Relaxed structures: RhB

One point defect at a time was put into RhB: B vacancy; Rh vacancy; C interstitial. The perfect cell has 32 atoms. Its lattice was held, and the atoms relaxed.

A neutral B vacancy in RhB (P63/mmc), 32-atom cell, relaxed in PBEsol (GPAW):
{"group": "P-3m1", "cell": {"a": 6.731, "c": 8.187}, "sites": [["B", "1b", 0, 0, 0.5], ["B", "2c", 0, 0, 0.2308], ["B", "3e", 0, 0.5, 0], ["B", "3f", 0, 0.5, 0.5], ["B", "6i", 0.0023, 0.5011, 0.2471], ["Rh", "2d", "1/3", "2/3", 0.3772], ["Rh", "2d", "1/3", "2/3", 0.8768], ["Rh", "6i", 0.1659, 0.3317, 0.6248], ["Rh", "6i", 0.1672, 0.3343, 0.1293]]}

A neutral Rh vacancy in RhB (P63/mmc), 32-atom cell, relaxed in PBEsol (GPAW):
{"group": "P-6m2", "cell": {"a": 6.731, "c": 8.187}, "sites": [["B", "2i", "2/3", "1/3", 0.1265], ["B", "2i", "2/3", "1/3", 0.3708], ["B", "6n", 0.1664, 0.3327, 0.3749], ["B", "6n", 0.1691, 0.3381, 0.1237], ["Rh", "1b", 0, 0, 0.5], ["Rh", "2h", "1/3", "2/3", 0.2481], ["Rh", "3j", 0.0013, 0.5006, 0], ["Rh", "3k", 0.501, 0.0019, 0.5], ["Rh", "6n", 0.3244, 0.1622, 0.2449]]}

A neutral C interstitial in RhB (P63/mmc), 32-atom cell, relaxed in PBEsol (GPAW):
{"group": "Amm2", "cell": {"a": 8.187, "b": 6.731, "c": 11.658}, "sites": [["B", "4c", 0.1179, 0, 0.4965], ["B", "4c", 0.132, 0, 0.9988], ["B", "4c", 0.346, 0, 0.4977], ["B", "4c", 0.3797, 0, 0.0089], ["B", "8f", 0.1225, 0.2497, 0.7485], ["B", "8f", 0.3786, 0.2488, 0.7446], ["C", "2b", 0.5, 0, 0.9065], ["Rh", "2a", 0, 0, 0.161], ["Rh", "2a", 0, 0, 0.6672], ["Rh", "2b", 0.5, 0, 0.1712], ["Rh", "2b", 0.5, 0, 0.6512], ["Rh", "4c", 0.2359, 0, 0.3263], ["Rh", "4c", 0.2646, 0, 0.8294], ["Rh", "4d", 0, 0.2417, 0.915], ["Rh", "4e", 0.5, 0.2029, 0.4114], ["Rh", "8f", 0.2471, 0.2473, 0.0839]]}
